CuTi4Al5 (P4/mmm)

This crystal was modelled from IrCo4Al5 (P4/mmm) by replacing Co by Ti, then replacing Ir by Cu.

How was it computed?
Structure relaxed by r2SCAN in a DFT program. Relaxed separately: the hybrid HSE06, PBEsol and the machine-learned potential PET-MAD-S 1.6.

Computing times, on virtual CPUs of a shared AMD EPYC server
Method | k-points | One run
r2SCAN | 11×11×2 | 38 s on 1 CPU
PBEsol | 11×11×2 | 28 s on 1 CPU
r2SCAN+SOC | 11×11×2 | 85 s on 1 CPU
HSE06 | 10×10×2 | 51 s on 4 CPUs
PET-MAD-S 1.6 | n/a | under 1 s on 1 CPU
One run is the wall time to compute the 10-atom cell from scratch, at fixed geometry with those k-points, plus any analysis of its bands, orbitals and charges, which differs between methods.

HSE06 tends to make a metal's bands too wide and its moments too large, so a GGA is often nearer to measurement. The density of states is a broadened average over interpolated bands, and can be 20% or more from the value at the Fermi level itself.

Where are the atoms?
The crystal is tetragonal (P4/mmm). Its primitive cell in fractional coordinates:
a, b, c = 2.831, 2.831, 19.247 Å; α, β, γ = 90°, 90°, 90°
Al 0.5 0.5 0.5
Al 0.5 0.5 0.0834
Al 0.5 0.5 0.9166
Al 0.5 0.5 0.2904
Al 0.5 0.5 0.7096
Ti 0 0 0.185
Ti 0 0 0.815
Ti 0 0 0.3947
Ti 0 0 0.6053
Cu 0 0 0

What does the calculation predict?
Property | Method and value
Formation energy (eV/atom) | r2SCAN gives −0.422, HSE06 gives −0.423, PBEsol gives −0.386, PET-MAD-S 1.6 gives −0.422
Volume per atom (Å³) | r2SCAN gives 15.43, HSE06 gives 15.47, PBEsol gives 15.19, PET-MAD-S 1.6 gives 15.40
Bulk modulus (GPa) | r2SCAN gives 123, HSE06 gives 122, PBEsol gives 122, PET-MAD-S 1.6 gives 115
Density of states at E_F (states/eV per atom) | r2SCAN gives 0.65, HSE06 gives 0.48, PBEsol gives 0.74
Shear modulus (GPa) | r2SCAN gives 78, HSE06 gives 84, PBEsol gives 69, PET-MAD-S 1.6 gives 69
Debye temperature from elasticity (K) | r2SCAN gives 570, HSE06 gives 592, PBEsol gives 537, PET-MAD-S 1.6 gives 538

It has no band gap in r2SCAN, and the states at the Fermi level are mainly Ti d. It has none in HSE06 either.

What is known of its stability?
At 0 K, PBEsol finds no imaginary vibration at the zone centre.